Relaxed structures: In3Al2As5

Biaxial strain was applied to In3Al2As5 in the (001) plane. Positive strain is tensile. Indices refer to the conventional cell of the ordered crystal (Cm). On the cubic axes of the simpler crystal in which Al and In aren't told apart, (001) is of the type {311}. The atoms and the rest of the lattice relaxed, so that the only stress is the imposed one.

In3Al2As5 (Cm), -1.5% biaxial strain in the (001) plane, relaxed in r2SCAN (VASP):
{"group": "Cm", "cell": {"a": 13.675, "b": 4.127, "c": 10.299, "beta": 118.28}, "sites": [["Al", "2a", 0.0022, 0, 0.753], ["Al", "2a", 0.2955, 0.5, 0.9473], ["As", "2a", 0.1053, 0.5, 0.4001], ["As", "2a", 0.1992, 0, 0.8151], ["As", "2a", 0.2992, 0.5, 0.1872], ["As", "2a", 0.4138, 0, 0.6152], ["As", "2a", 0.4845, 0.5, 0.9794], ["In", "2a", 0.0936, 0.5, 0.1385], ["In", "2a", 0.2063, 0, 0.5628], ["In", "2a", 0.4004, 0, 0.3514]]}

In3Al2As5 (Cm), -1.5% biaxial strain in the (001) plane, relaxed in PBEsol (VASP):
{"group": "Cm", "cell": {"a": 13.66, "b": 4.125, "c": 10.28, "beta": 118.33}, "sites": [["Al", "2a", 0.0021, 0, 0.7527], ["Al", "2a", 0.2956, 0.5, 0.9473], ["As", "2a", 0.1052, 0.5, 0.4], ["As", "2a", 0.1993, 0, 0.8146], ["As", "2a", 0.2993, 0.5, 0.1879], ["As", "2a", 0.4132, 0, 0.6145], ["As", "2a", 0.4852, 0.5, 0.9802], ["In", "2a", 0.0938, 0.5, 0.1388], ["In", "2a", 0.2061, 0, 0.5625], ["In", "2a", 0.4004, 0, 0.3514]]}

In3Al2As5 (Cm), -0.75% biaxial strain in the (001) plane, relaxed in r2SCAN (VASP):
{"group": "Cm", "cell": {"a": 13.779, "b": 4.158, "c": 10.286, "beta": 118.82}, "sites": [["Al", "2a", 0.2045, 0, 0.0529], ["Al", "2a", 0.4976, 0.5, 0.2469], ["As", "2a", 0.0158, 0, 0.0205], ["As", "2a", 0.0863, 0.5, 0.3844], ["As", "2a", 0.2011, 0, 0.8126], ["As", "2a", 0.3009, 0.5, 0.1849], ["As", "2a", 0.3949, 0, 0.5996], ["In", "2a", 0.0993, 0.5, 0.6489], ["In", "2a", 0.2933, 0.5, 0.4375], ["In", "2a", 0.4063, 0, 0.8617]]}

In3Al2As5 (Cm), -0.75% biaxial strain in the (001) plane, relaxed in PBEsol (VASP):
{"group": "Cm", "cell": {"a": 13.764, "b": 4.156, "c": 10.265, "beta": 118.88}, "sites": [["Al", "2a", 0.2044, 0, 0.053], ["Al", "2a", 0.4977, 0.5, 0.2473], ["As", "2a", 0.0151, 0, 0.0197], ["As", "2a", 0.0869, 0.5, 0.385], ["As", "2a", 0.2011, 0, 0.8119], ["As", "2a", 0.3008, 0.5, 0.1853], ["As", "2a", 0.3951, 0, 0.5996], ["In", "2a", 0.0994, 0.5, 0.6489], ["In", "2a", 0.2935, 0.5, 0.4378], ["In", "2a", 0.4061, 0, 0.8615]]}

In3Al2As5 (Cm), +0.75% biaxial strain in the (001) plane, relaxed in r2SCAN (VASP):
{"group": "Cm", "cell": {"a": 13.987, "b": 4.221, "c": 10.266, "beta": 119.92}, "sites": [["Al", "2a", 0.0028, 0, 0.7531], ["Al", "2a", 0.2955, 0.5, 0.9466], ["As", "2a", 0.1048, 0.5, 0.401], ["As", "2a", 0.1989, 0, 0.8152], ["As", "2a", 0.2984, 0.5, 0.1878], ["As", "2a", 0.4137, 0, 0.6163], ["As", "2a", 0.4837, 0.5, 0.9797], ["In", "2a", 0.0938, 0.5, 0.1377], ["In", "2a", 0.2073, 0, 0.562], ["In", "2a", 0.4011, 0, 0.3506]]}

In3Al2As5 (Cm), +0.75% biaxial strain in the (001) plane, relaxed in PBEsol (VASP):
{"group": "Cm", "cell": {"a": 13.972, "b": 4.219, "c": 10.242, "beta": 120.02}, "sites": [["Al", "2a", 0.2043, 0, 0.0535], ["Al", "2a", 0.4973, 0.5, 0.2472], ["As", "2a", 0.0157, 0, 0.0195], ["As", "2a", 0.0869, 0.5, 0.3842], ["As", "2a", 0.2016, 0, 0.8116], ["As", "2a", 0.3009, 0.5, 0.1852], ["As", "2a", 0.3954, 0, 0.599], ["In", "2a", 0.0989, 0.5, 0.6494], ["In", "2a", 0.2929, 0.5, 0.4383], ["In", "2a", 0.4061, 0, 0.8621]]}

In3Al2As5 (Cm), +1.5% biaxial strain in the (001) plane, relaxed in r2SCAN (VASP):
{"group": "Cm", "cell": {"a": 14.092, "b": 4.252, "c": 10.258, "beta": 120.48}, "sites": [["Al", "2a", 0.0029, 0, 0.7532], ["Al", "2a", 0.2955, 0.5, 0.9464], ["As", "2a", 0.1047, 0.5, 0.4013], ["As", "2a", 0.1989, 0, 0.8153], ["As", "2a", 0.2981, 0.5, 0.188], ["As", "2a", 0.4136, 0, 0.6167], ["As", "2a", 0.4835, 0.5, 0.9798], ["In", "2a", 0.0938, 0.5, 0.1374], ["In", "2a", 0.2075, 0, 0.5617], ["In", "2a", 0.4014, 0, 0.3503]]}

In3Al2As5 (Cm), +1.5% biaxial strain in the (001) plane, relaxed in PBEsol (VASP):
{"group": "Cm", "cell": {"a": 14.077, "b": 4.25, "c": 10.233, "beta": 120.6}, "sites": [["Al", "2a", 0.0029, 0, 0.7529], ["Al", "2a", 0.2957, 0.5, 0.9463], ["As", "2a", 0.1045, 0.5, 0.4013], ["As", "2a", 0.199, 0, 0.8149], ["As", "2a", 0.2981, 0.5, 0.1886], ["As", "2a", 0.4131, 0, 0.6162], ["As", "2a", 0.4841, 0.5, 0.9805], ["In", "2a", 0.094, 0.5, 0.1376], ["In", "2a", 0.2074, 0, 0.5614], ["In", "2a", 0.4013, 0, 0.3503]]}

In3Al2As5 (Cm), +1.5% biaxial strain in the (001) plane, other dimensions held, relaxed in r2SCAN (VASP):
{"group": "Cm", "cell": {"a": 14.091, "b": 4.252, "c": 10.31, "beta": 119.73}, "sites": [["Al", "2a", 0.0028, 0, 0.7532], ["Al", "2a", 0.2956, 0.5, 0.9466], ["As", "2a", 0.1047, 0.5, 0.4011], ["As", "2a", 0.1989, 0, 0.8151], ["As", "2a", 0.2984, 0.5, 0.188], ["As", "2a", 0.4135, 0, 0.6163], ["As", "2a", 0.484, 0.5, 0.9802], ["In", "2a", 0.0938, 0.5, 0.1376], ["In", "2a", 0.2071, 0, 0.5614], ["In", "2a", 0.4012, 0, 0.3503]]}

In3Al2As5 (Cm), +1.5% biaxial strain in the (001) plane, other dimensions held, relaxed in PBEsol (VASP):
{"group": "Cm", "cell": {"a": 14.076, "b": 4.25, "c": 10.29, "beta": 119.81}, "sites": [["Al", "2a", 0.0028, 0, 0.7528], ["Al", "2a", 0.2957, 0.5, 0.9465], ["As", "2a", 0.1045, 0.5, 0.4011], ["As", "2a", 0.199, 0, 0.8147], ["As", "2a", 0.2984, 0.5, 0.1887], ["As", "2a", 0.4129, 0, 0.6158], ["As", "2a", 0.4846, 0.5, 0.981], ["In", "2a", 0.094, 0.5, 0.1379], ["In", "2a", 0.2069, 0, 0.5611], ["In", "2a", 0.4011, 0, 0.3503]]}
